Monoclinic Ba2SrCr6O15 from first principles

The starting structure is that of BaTi2O5 (C2), with Ti replaced by Cr, and the Ba on one of its sites replaced by Sr.

Method
VASP relaxed the atoms and the lattice in PBE+U, with PBE PAW potentials (O, Cr_pv, Sr_sv, Ba_sv_GW), a 520 eV cutoff, Gaussian smearing of 0.05 eV, U = 3.7 eV on Cr d and 6×6×3 k-points along the computed cell's own vectors. r2SCAN was run once at that geometry, with no U, from the same starting spins. Its potential for Cr has the 3p shell in the core. The spins are collinear and spin–orbit coupling is left out, so no moment has an orbital part. An atom's moment is the part within a sphere round it, so the atoms' moments needn't add up to the cell's. In a test, such moments on V to Ni lay typically 0.2 to 0.4 μB from measured ordered moments. In a test, a search of spin orders like the one below ended with antiparallel spins for three in four known antiferromagnets, and with parallel ones for seven in eight ferromagnets.

Computing times, on virtual CPUs of a shared server
Method | k-points | Work | Runs | Total CPU time
PBE+U (VASP) | 6×6×3 | 1 cell of 24 atoms, relaxed | 18 | 29 h
r2SCAN (VASP) | 6×6×3 | 1 cell of 24 atoms, fixed geometry | 1 | 2.9 h
A total includes any relaxation, mostly from another method's geometry, and further runs for band edges, spin states, other properties or references, whose cells and meshes can differ.

A machine-learned potential finds that the relaxed structure, once disturbed, distorts and gains about 5 meV per atom or more. The PBE+U formation energy is against the pure elements, each relaxed by the same method but with no U on Cr. It includes the fitted corrections of Wang et al. (2021) that the Materials Project uses: −0.687 eV for each O and −1.999 eV for each Cr. In a test on known compounds, such values lay typically 0.05 eV per atom from measured enthalpies, and over 0.18 in one case of ten. It doesn't show whether the crystal is stable against other compounds.

Structure
The crystal is monoclinic, C2 (No. 5), with a = 16.778 Å, b = 3.875 Å, c = 9.498 Å, β = 102.3°. These and the sites are of the conventional cell, and the computed one has 24 atoms.

Element | Site | Position | Spin moment in PBE+U (μB) | Spin moment in r2SCAN (μB)
O | 4c | 0.2867, 0.4926, 0.1241 | −0.11 | −0.08
O | 4c | 0.2416, 0.4901, 0.3996 | −0.07 | −0.05
O | 4c | 0.1750, 0.4893, 0.6694 | −0.05 | −0.04
O | 4c | 0.1508, 0.9991, 0.1801 | −0.03 | −0.02
O | 2a | 0, 0.9838, 0 | −0.05 | −0.03
O | 4c | 0.0272, 0.4847, 0.2126 | −0.10 | −0.10
O | 4c | 0.4348, 0.4904, 0.3108 | −0.04 | 0.00
O | 4c | 0.4015, 0.4796, 0.5884 | −0.12 | −0.12
Cr | 4c | 0.0446, 0.0105, 0.2198 | 2.24 | 2.15
Cr | 4c | 0.3303, 0.4937, 0.2957 | 1.30 | 1.36
Cr | 4c | 0.2891, 0.4905, 0.6216 | 2.92 | 2.76
Sr | 2b | 0, 0.4950, 1/2 | 0.00 | 0.01
Ba | 4c | 0.3806, 0.9973, 0.0102 | 0.00 | 0.00

Results
Net spin moment of the 24-atom cell: PBE+U gives 12.00 μB, r2SCAN gives 12.00 μB
Formation energy: PBE+U gives −2.352 eV/atom
Volume: PBE+U gives 12.57 Å³ per atom

In PBE+U the state given has parallel spins, and a gap at the computed k-points. Its spins started with sizes of 4 μB on Cr. The crystal was first relaxed from a start with parallel spins, and two other patterns of signs were then tried at that geometry. The first state is the one given. The nearest other had antiparallel spins that cancel, and lay 24 meV per atom of Cr above it. An order that wasn't tried may lie lower. The relaxation kept the symmetry of the atoms and their starting spins. Any distortions of under 0.02 Å were then averaged out.